Relaxed structures: TaNb2Mo5

In TaNb2Mo5, a fraction x of the Nb atoms was replaced by Ti. Every composition used one cell of 16 atoms with 4 of these sites, and the atoms and the lattice relaxed.

TaNb2Mo5 (Fmmm), relaxed in r2SCAN:
{"group": "Fmmm", "cell": {"a": 6.399, "b": 6.405, "c": 12.807}, "sites": [["Mo", "4b", 0, 0, 0.5], ["Mo", "16j", 0.25, 0.25, 0.1237], ["Nb", "8i", 0, 0, 0.2492], ["Ta", "4a", 0, 0, 0]]}

TaNb2Mo5 (Fmmm), relaxed in PBEsol:
{"group": "Fmmm", "cell": {"a": 6.356, "b": 6.358, "c": 12.715}, "sites": [["Mo", "4b", 0, 0, 0.5], ["Mo", "16j", 0.25, 0.25, 0.1239], ["Nb", "8i", 0, 0, 0.2494], ["Ta", "4a", 0, 0, 0]]}

TaNb2Mo5 (Fmmm), relaxed in HSE06:
{"group": "Fmmm", "cell": {"a": 6.368, "b": 6.381, "c": 12.755}, "sites": [["Mo", "4b", 0, 0, 0.5], ["Mo", "16j", 0.25, 0.25, 0.1237], ["Nb", "8i", 0, 0, 0.2489], ["Ta", "4a", 0, 0, 0]]}

Ta2TiNb3Mo10 (Amm2), relaxed in PBEsol:
{"group": "Amm2", "cell": {"a": 6.34, "b": 6.34, "c": 12.683}, "sites": [["Mo", "2a", 0, 0, 0.4988], ["Mo", "2b", 0.5, 0, 0.9999], ["Mo", "8f", 0.2495, 0.2497, 0.376], ["Mo", "8f", 0.2497, 0.2499, 0.1241], ["Nb", "2a", 0, 0, 0.7506], ["Nb", "2b", 0.5, 0, 0.2505], ["Nb", "2b", 0.5, 0, 0.7495], ["Ta", "2a", 0, 0, 0.0012], ["Ta", "2b", 0.5, 0, 0.5002], ["Ti", "2a", 0, 0, 0.2491]]}

Ta2TiNb3Mo10 (Amm2), relaxed in HSE06:
{"group": "Amm2", "cell": {"a": 6.364, "b": 6.352, "c": 12.721}, "sites": [["Mo", "2a", 0, 0, 0.5015], ["Mo", "2b", 0.5, 0, 0.0001], ["Mo", "8f", 0.2497, 0.25, 0.6237], ["Mo", "8f", 0.25, 0.2499, 0.3762], ["Nb", "2a", 0, 0, 0.2487], ["Nb", "2b", 0.5, 0, 0.2511], ["Nb", "2b", 0.5, 0, 0.7487], ["Ta", "2a", 0, 0, 0.9985], ["Ta", "2b", 0.5, 0, 0.4997], ["Ti", "2a", 0, 0, 0.7519]]}

TaTiNbMo5 (Fmm2), relaxed in r2SCAN:
{"group": "Fmm2", "cell": {"a": 6.369, "b": 6.37, "c": 12.731}, "sites": [["Mo", "4a", 0, 0, 0.5018], ["Mo", "8b", 0.25, 0.25, 0.1238], ["Mo", "8b", 0.25, 0.25, 0.376], ["Nb", "4a", 0, 0, 0.249], ["Ta", "4a", 0, 0, 0.9981], ["Ti", "4a", 0, 0, 0.7514]]}

TaTiNbMo5 (Fmm2), relaxed in PBEsol:
{"group": "Fmm2", "cell": {"a": 6.323, "b": 6.325, "c": 12.642}, "sites": [["Mo", "4a", 0, 0, 0.5017], ["Mo", "8b", 0.25, 0.25, 0.1242], ["Mo", "8b", 0.25, 0.25, 0.3757], ["Nb", "4a", 0, 0, 0.2494], ["Ta", "4a", 0, 0, 0.9983], ["Ti", "4a", 0, 0, 0.7509]]}

TaTiNbMo5 (Fmm2), relaxed in HSE06:
{"group": "Fmm2", "cell": {"a": 6.343, "b": 6.344, "c": 12.675}, "sites": [["Mo", "4a", 0, 0, 0.5019], ["Mo", "8b", 0.25, 0.25, 0.1237], ["Mo", "8b", 0.25, 0.25, 0.3761], ["Nb", "4a", 0, 0, 0.2485], ["Ta", "4a", 0, 0, 0.9979], ["Ti", "4a", 0, 0, 0.752]]}

Ta2Ti3NbMo10 (Amm2), relaxed in PBEsol:
{"group": "Amm2", "cell": {"a": 6.303, "b": 6.305, "c": 12.616}, "sites": [["Mo", "2a", 0, 0, 0.4983], ["Mo", "2b", 0.5, 0, 0.9997], ["Mo", "8f", 0.2504, 0.25, 0.8756], ["Mo", "8f", 0.2506, 0.2498, 0.1245], ["Nb", "2a", 0, 0, 0.7506], ["Ta", "2a", 0, 0, 0.0015], ["Ta", "2b", 0.5, 0, 0.5004], ["Ti", "2a", 0, 0, 0.249], ["Ti", "2b", 0.5, 0, 0.2512], ["Ti", "2b", 0.5, 0, 0.7489]]}

Ta2Ti3NbMo10 (Amm2), relaxed in HSE06:
{"group": "Amm2", "cell": {"a": 6.318, "b": 6.319, "c": 12.68}, "sites": [["Mo", "2a", 0, 0, 0.4982], ["Mo", "2b", 0.5, 0, 0.9998], ["Mo", "8f", 0.2501, 0.2497, 0.8762], ["Mo", "8f", 0.2504, 0.2498, 0.6238], ["Nb", "2a", 0, 0, 0.7516], ["Ta", "2a", 0, 0, 0.002], ["Ta", "2b", 0.5, 0, 0.5002], ["Ti", "2a", 0, 0, 0.248], ["Ti", "2b", 0.5, 0, 0.2522], ["Ti", "2b", 0.5, 0, 0.7478]]}

TaTi2Mo5 (Fmmm), relaxed in r2SCAN:
{"group": "Fmmm", "cell": {"a": 6.316, "b": 6.322, "c": 12.73}, "sites": [["Mo", "4b", 0, 0, 0.5], ["Mo", "16j", 0.25, 0.25, 0.124], ["Ta", "4a", 0, 0, 0], ["Ti", "8i", 0, 0, 0.2483]]}

TaTi2Mo5 (Fmmm), relaxed in PBEsol:
{"group": "Fmmm", "cell": {"a": 6.276, "b": 6.281, "c": 12.605}, "sites": [["Mo", "4b", 0, 0, 0.5], ["Mo", "16j", 0.25, 0.25, 0.1246], ["Ta", "4a", 0, 0, 0], ["Ti", "8i", 0, 0, 0.2489]]}

TaTi2Mo5 (Fmmm), relaxed in HSE06:
{"group": "Fmmm", "cell": {"a": 6.28, "b": 6.286, "c": 12.736}, "sites": [["Mo", "4b", 0, 0, 0.5], ["Mo", "16j", 0.25, 0.25, 0.1235], ["Ta", "4a", 0, 0, 0], ["Ti", "8i", 0, 0, 0.2475]]}
